ZrGeSi2S8 (I-4)

ZrGeSi2S8 was built from ZrGeSi2O8 (I-4; itself made from ZrSiO4 by substitution) by replacing O by S.

Structure relaxed by PBEsol in the program VASP. Relaxed separately: the machine-learned potential MACE-MPA-0.

Computing times, on virtual CPUs of a shared server
Method | k-points | One run
PBEsol (VASP) | 6×6×6 | 2.6 min on 2 CPUs
MACE-MPA-0 | n/a | under 1 s on 1 CPU
One run is the wall time to compute the 12-atom cell from scratch, at fixed geometry with those k-points, plus any analysis of its bands, orbitals and charges, which differs between methods.

A machine-learned potential finds that this structure, once disturbed, distorts and gains at least 89 meV per atom. The density of states is a broadened average over interpolated bands, and can be 20% or more from the value at the Fermi level itself. The formation energy's elemental references include the S8 molecule.

The crystal is tetragonal (I-4). Its primitive cell in fractional coordinates:
a, b, c = 5.708, 5.708, 7.872 Å; α, β, γ = 111.26°, 111.26°, 90°
S 0.5608 0.5119 0.6676
S 0.2765 0.337 0.1722
S 0.8956 0.8352 0.1722
S 0.1069 0.1557 0.6676
S 0.663 0.1044 0.8278
S 0.8443 0.4392 0.3324
S 0.4881 0.8931 0.3324
S 0.1648 0.7235 0.8278
Si 0 0 0
Si 0.75 0.25 0.5
Ge 0.25 0.75 0.5
Zr 0.5 0.5 0

Method | Formation energy (eV/atom) | Volume per atom (Å³) | Density of states within 0.4 eV of E_F (states/eV per atom)
PBEsol | −0.576 | 18.35 | 0.38
MACE-MPA-0 | −0.484 | 19.70 | n/a

It has no band gap in PBEsol, and the states at the Fermi level are mainly S p.

At 0 K, MACE-MPA-0 finds it unstable against strain.